Relaxed structures: Sc3Pd2NiSn3

In Sc3Pd2NiSn3, one Sn atom in 9 was replaced by In or Sb. All runs used one cell of 27 atoms, in which the atoms and the lattice relaxed.

Sc3Pd2NiSn3 (P31m), relaxed in r2SCAN:
{"group": "P31m", "cell": {"a": 7.407, "c": 3.541}, "sites": [["Ni", "1a", 0, 0, 0.0001], ["Pd", "2b", "1/3", "2/3", 0.4998], ["Sc", "3c", 0, 0.609, 0], ["Sn", "3c", 0, 0.2624, 0.5001]]}

Sc3Pd2NiSn3 (P31m), relaxed in PBEsol:
{"group": "P31m", "cell": {"a": 7.37, "c": 3.493}, "sites": [["Ni", "1a", 0, 0, 0.0001], ["Pd", "2b", "1/3", "2/3", 0.4998], ["Sc", "3c", 0, 0.6089, 0], ["Sn", "3c", 0, 0.2633, 0.5001]]}

In substituting for Sn in Sc3Pd2NiSn3 (P31m), 1 in 9, relaxed in r2SCAN:
27
Lattice="-3.7305 -6.4447 -3.5002 -3.7159 6.4361 -3.5 7.4465 0.0084 -3.5002" pbc="T T T"
Sc 1.457 -2.524 -6.971
Sc -2.927 -0.006 -7.007
Ni 0.022 -0.038 -6.968
Sc 1.469 2.532 -7.007
Pd -0.024 -4.298 -5.261
Pd 3.734 -2.129 -5.261
Sn -0.978 1.694 -5.299
Pd -3.72 2.138 -5.267
Pd 0.008 4.291 -5.267
In 2.736 -4.739 -5.243
Pd -3.738 -2.144 -5.225
Sn -0.998 -1.703 -5.234
Sn -5.505 -0.001 -5.243
Sn 1.974 0.013 -5.234
Pd 3.726 2.165 -5.225
Sn 2.754 4.767 -5.243
Sc -2.277 -3.933 -3.493
Sc 1.46 -2.53 -3.528
Sc -2.913 0.025 -3.5
Ni -0.014 0.024 -3.513
Sc 4.545 0.006 -3.493
Sc 1.435 2.536 -3.5
Sc -2.254 3.903 -3.503
Ni -3.693 6.397 -3.518
Sn -0.974 -1.697 -1.772
Sn 1.957 -0.005 -1.772
Sn -0.977 1.691 -1.708

In substituting for Sn in Sc3Pd2NiSn3 (P31m), 1 in 9, relaxed in PBEsol:
27
Lattice="-3.708 -6.4072 -3.4598 -3.6946 6.3993 -3.4595 7.4028 0.0076 -3.4598" pbc="T T T"
Sc 1.45 -2.512 -6.893
Sc -2.909 -0.003 -6.926
Ni 0.018 -0.032 -6.893
Sc 1.458 2.518 -6.926
In 2.717 -4.706 -5.184
Pd -0.024 -4.273 -5.2
Pd -3.715 -2.133 -5.167
Pd 3.713 -2.116 -5.2
Sn -0.993 -1.696 -5.177
Sn -5.466 -0.001 -5.183
Sn 1.965 0.012 -5.177
Sn -0.974 1.687 -5.232
Pd -3.699 2.126 -5.203
Pd 3.704 2.15 -5.167
Pd 0.008 4.266 -5.203
Sn 2.734 4.733 -5.183
Sc -2.263 -3.908 -3.453
Sc 1.453 -2.516 -3.485
Sc -2.897 0.021 -3.46
Ni -0.011 0.02 -3.472
Sc 4.516 0.006 -3.453
Sc 1.431 2.519 -3.46
Sc -2.24 3.88 -3.461
Ni -3.675 6.366 -3.473
Sn -0.97 -1.691 -1.748
Sn 1.949 -0.005 -1.748
Sn -0.972 1.684 -1.693

Sb substituting for Sn in Sc3Pd2NiSn3 (P31m), 1 in 9, relaxed in r2SCAN:
27
Lattice="-3.6631 -6.3643 -3.6115 -3.6798 6.3736 -3.6108 7.3432 -0.0099 -3.6115" pbc="T T T"
Sc 1.439 -2.493 -7.258
Ni -0.013 0.023 -7.258
Ni 3.663 -6.344 -7.197
Sc -2.862 0.009 -7.216
Sc 1.423 2.483 -7.216
Sb 2.712 -4.698 -5.42
Pd 0.006 -4.239 -5.402
Pd -3.656 -2.126 -5.446
Pd 3.668 -2.125 -5.402
Sn -0.939 -1.65 -5.432
Sn -5.408 -0.002 -5.424
Sn 1.898 -0.012 -5.432
Sn -0.955 1.654 -5.379
Pd -3.676 2.133 -5.398
Pd 3.669 2.103 -5.446
Pd -0.009 4.25 -5.398
Sn 2.706 4.683 -5.424
Sc -2.228 -3.863 -3.618
Sc 1.43 -2.477 -3.58
Sc -2.872 -0.025 -3.612
Ni 0.015 -0.025 -3.603
Sc 4.46 -0.003 -3.618
Sc 1.458 2.475 -3.612
Sc -2.243 3.885 -3.608
Sn -0.959 -1.653 -1.785
Sn 1.911 0.004 -1.785
Sn -0.955 1.654 -1.842

Sb substituting for Sn in Sc3Pd2NiSn3 (P31m), 1 in 9, relaxed in PBEsol:
27
Lattice="-3.6491 -6.3401 -3.5528 -3.6659 6.3495 -3.5522 7.3153 -0.0098 -3.5528" pbc="T T T"
Ni 3.65 -6.322 -7.085
Sc 1.434 -2.484 -7.137
Sc -2.849 0.01 -7.1
Ni -0.011 0.02 -7.136
Sc 1.416 2.472 -7.1
Pd -3.643 -2.117 -5.361
Pd 3.654 2.096 -5.361
Sb 2.701 -4.678 -5.331
Pd 0.01 -4.223 -5.31
Pd 3.653 -2.12 -5.31
Sn -0.94 -1.653 -5.342
Sn -5.382 -0.001 -5.336
Sn 1.901 -0.012 -5.342
Sn -0.957 1.657 -5.292
Pd -3.662 2.124 -5.31
Pd -0.009 4.233 -5.31
Sn 2.692 4.661 -5.336
Sc -2.223 -3.848 -3.558
Sc -2.862 -0.025 -3.554
Sc 4.444 0.001 -3.558
Sc 1.453 2.466 -3.554
Sc -2.236 3.874 -3.551
Sc 1.426 -2.469 -3.524
Ni 0.014 -0.024 -3.544
Sn -0.96 -1.655 -1.757
Sn 1.914 0.004 -1.757
Sn -0.957 1.658 -1.813
